Relaxed structures: BaGa2SiSe6

In BaGa2SiSe6, a fraction x of the Ga atoms was replaced by Al. Every composition used one cell of 10 atoms with 2 of these sites, and the atoms and the lattice relaxed.

BaGa2SiSe6 (P1), relaxed in LDA (VASP):
10
Lattice="6.3043 0.0198 -0.0364 -0.9283 6.3403 0.049 -1.4603 -1.2993 6.2155" pbc="T T T"
Se 3.247 1.441 0.907
Se -0.072 3.451 1.782
Ga 4.033 2.909 2.598
Se 3.041 5.072 2.936
Si 0.908 4.561 3.505
Se 0.608 0.141 3.587
Se 4.166 1.929 4.758
Ga 1.878 1.476 5.157
Se 0.853 3.619 5.575
Ba -1.374 -1.252 6.194

BaAlGaSiSe6 (P1), relaxed in PBEsol (our DFT code):
10
Lattice="6.3722 0.0267 -0.0644 -0.9318 6.4196 0.0547 -1.5044 -1.3162 6.2999" pbc="T T T"
Se 3.293 1.501 0.885
Se -0.096 3.513 1.841
Ga 4.056 2.958 2.619
Se 3.043 5.127 2.971
Se 0.628 0.142 3.648
Si 0.908 4.623 3.558
Se 4.169 1.943 4.785
Al 1.885 1.504 5.212
Se 0.852 3.649 5.621
Ba -1.4 -1.293 6.254

BaAlGaSiSe6 (P1), relaxed in LDA (VASP):
10
Lattice="6.3051 0.0199 -0.0301 -0.9284 6.3525 0.0449 -1.4542 -1.3048 6.2088" pbc="T T T"
Se 3.242 1.465 0.901
Se -0.065 3.456 1.779
Ga 4.037 2.919 2.598
Se 3.052 5.082 2.941
Si 0.917 4.568 3.5
Se 0.623 0.141 3.588
Se 4.155 1.916 4.749
Al 1.877 1.481 5.153
Se 0.855 3.613 5.565
Ba -1.367 -1.268 6.197

BaAl2SiSe6 (P1), relaxed in PBEsol (our DFT code):
10
Lattice="6.3638 0.0233 -0.0701 -0.934 6.423 0.0629 -1.5074 -1.3088 6.2985" pbc="T T T"
Se 3.276 1.519 0.896
Se -0.119 3.522 1.852
Al 4.046 2.959 2.621
Se 3.037 5.112 2.967
Se 0.626 0.147 3.645
Si 0.899 4.628 3.565
Se 4.162 1.936 4.763
Al 1.879 1.51 5.212
Se 0.855 3.656 5.628
Ba -1.395 -1.278 6.247

BaAl2SiSe6 (P1), relaxed in LDA (VASP):
10
Lattice="6.2976 0.0196 -0.0446 -0.9276 6.3591 0.0583 -1.4667 -1.295 6.2171" pbc="T T T"
Se 3.225 1.484 0.906
Se -0.088 3.472 1.797
Al 4.025 2.923 2.599
Se 3.042 5.073 2.943
Si 0.906 4.581 3.515
Se 0.616 0.151 3.589
Se 4.143 1.911 4.732
Al 1.865 1.493 5.157
Se 0.854 3.626 5.579
Ba -1.367 -1.251 6.197
